Relaxed structures: NbVO5

Biaxial strain was applied to NbVO5 in the (001) plane. Positive strain is tensile. Indices refer to the conventional cell of the ordered crystal (Cm). The atoms and the rest of the lattice relaxed, so that the only stress is the imposed one.

NbVO5 (Cm), -1.6% biaxial strain in the (001) plane, relaxed in PBEsol (VASP):
{"group": "Cm", "cell": {"a": 12.104, "b": 3.642, "c": 4.049, "beta": 90.86}, "sites": [["Nb", "2a", 0.3529, 0.5, 0.9142], ["O", "2a", 0.0075, 0, 0.9992], ["O", "2a", 0.1492, 0, 0.4978], ["O", "2a", 0.1778, 0.5, 0.009], ["O", "2a", 0.3097, 0, 0.9996], ["O", "2a", 0.3551, 0.5, 0.4771], ["V", "2a", 0.1478, 0, 0.1031]]}

NbVO5 (Cm), -0.8% biaxial strain in the (001) plane, relaxed in PBEsol (VASP):
{"group": "Cm", "cell": {"a": 12.202, "b": 3.671, "c": 4.012, "beta": 90.85}, "sites": [["Nb", "2a", 0.3527, 0.5, 0.922], ["O", "2a", 0.0074, 0, 0.9994], ["O", "2a", 0.1497, 0, 0.4963], ["O", "2a", 0.1782, 0.5, 0.0076], ["O", "2a", 0.3095, 0, 0.998], ["O", "2a", 0.3552, 0.5, 0.4793], ["V", "2a", 0.1474, 0, 0.0974]]}

NbVO5 (Cm), +0.8% biaxial strain in the (001) plane, relaxed in PBEsol (VASP):
{"group": "Cm", "cell": {"a": 12.399, "b": 3.73, "c": 3.952, "beta": 90.82}, "sites": [["Nb", "2a", 0.1484, 0, 0.0634], ["O", "2a", 0.1441, 0, 0.516], ["O", "2a", 0.1905, 0.5, 0.0043], ["O", "2a", 0.3207, 0, 0.9954], ["O", "2a", 0.3497, 0.5, 0.5073], ["O", "2a", 0.4926, 0.5, 0.0003], ["V", "2a", 0.3539, 0.5, 0.9133]]}

NbVO5 (Cm), +1.6% biaxial strain in the (001) plane, relaxed in PBEsol (VASP) (doubtful):
{"group": "Cm", "cell": {"a": 12.497, "b": 3.76, "c": 3.924, "beta": 90.85}, "sites": [["Nb", "2a", 0.3504, 0.5, 0.9433], ["O", "2a", 0.0075, 0, 0.0001], ["O", "2a", 0.1506, 0, 0.4913], ["O", "2a", 0.18, 0.5, 0.0029], ["O", "2a", 0.3097, 0, 0.9948], ["O", "2a", 0.3568, 0.5, 0.486], ["V", "2a", 0.145, 0, 0.0817]]}

NbVO5 (Cm), +1.6% biaxial strain in the (001) plane, other dimensions held, relaxed in PBEsol (VASP):
{"group": "Cm", "cell": {"a": 12.497, "b": 3.76, "c": 3.98, "beta": 90.83}, "sites": [["Nb", "2a", 0.149, 0, 0.062], ["O", "2a", 0.1442, 0, 0.5108], ["O", "2a", 0.1902, 0.5, 0.0043], ["O", "2a", 0.3198, 0, 0.9958], ["O", "2a", 0.3498, 0.5, 0.5123], ["O", "2a", 0.4925, 0.5, 0.9994], ["V", "2a", 0.3545, 0.5, 0.9154]]}
